Crystal record: Co7Cu2Ag (Amm2)

Co7Cu2Ag was derived from Co7Ag3 (Amm2; itself made from Co by substitution) by replacing 66.7% of the Ag by Cu in an ordered pattern.

Method
r2SCAN: meta-GGA DFT (VASP), gave the structure
PBEsol: plane-wave DFT (VASP), relaxed for itself
PET-OMat-S: machine-learned potential, relaxed for itself

Computing times, on virtual CPUs of a shared Intel Xeon server
Method | k-points | One run
r2SCAN (VASP) | 11×7×11 | 13 min on 16 CPUs
PBEsol (VASP) | 11×7×11 | 3.8 min on 16 CPUs
PET-OMat-S | n/a | under 1 s on 1 CPU
One run is the wall time to compute the 10-atom cell from scratch, at fixed geometry with those k-points, plus any analysis of its bands, orbitals and charges, which differs between methods.

r2SCAN tends to overstate a metal's moments. The spins were started parallel, and another order may lie lower.

Structure
data_Co7Cu2Ag
_symmetry_space_group_name_H-M 'Amm2'
_symmetry_Int_Tables_number 38
_cell_length_a 4.083
_cell_length_b 2.556
_cell_length_c 22.311
_cell_angle_alpha 90
_cell_angle_beta 90
_cell_angle_gamma 90
loop_
_atom_site_label
_atom_site_fract_x
_atom_site_fract_y
_atom_site_fract_z
Co1 0 0 0.9262
Co2 0.5 0 0.4552
Co3 0.5 0 0.8627
Co4 0 0 0.7356
Co5 0.5 0 0.2649
Co6 0 0 0.1452
Co7 0.5 0 0.6716
Cu1 0 0 0.3311
Ag1 0 0 0.5328
Cu2 0.5 0 0.0747

Stability
At 0 K, PET-OMat-S finds no imaginary vibration in a supercell of 80 atoms. In r2SCAN it is unstable against its elements.

Properties
Formation energy (eV/atom): r2SCAN gives 0.164, PBEsol gives 0.170, PET-OMat-S gives 0.167
Spin moment per atom (μB): r2SCAN gives 1.28, PBEsol gives 1.11
Volume per atom (Å³): r2SCAN gives 11.64, PBEsol gives 11.24, PET-OMat-S gives 11.80
Bulk modulus (GPa): PET-OMat-S gives 160

It has no band gap in r2SCAN, and the states at the Fermi level are mainly Co d.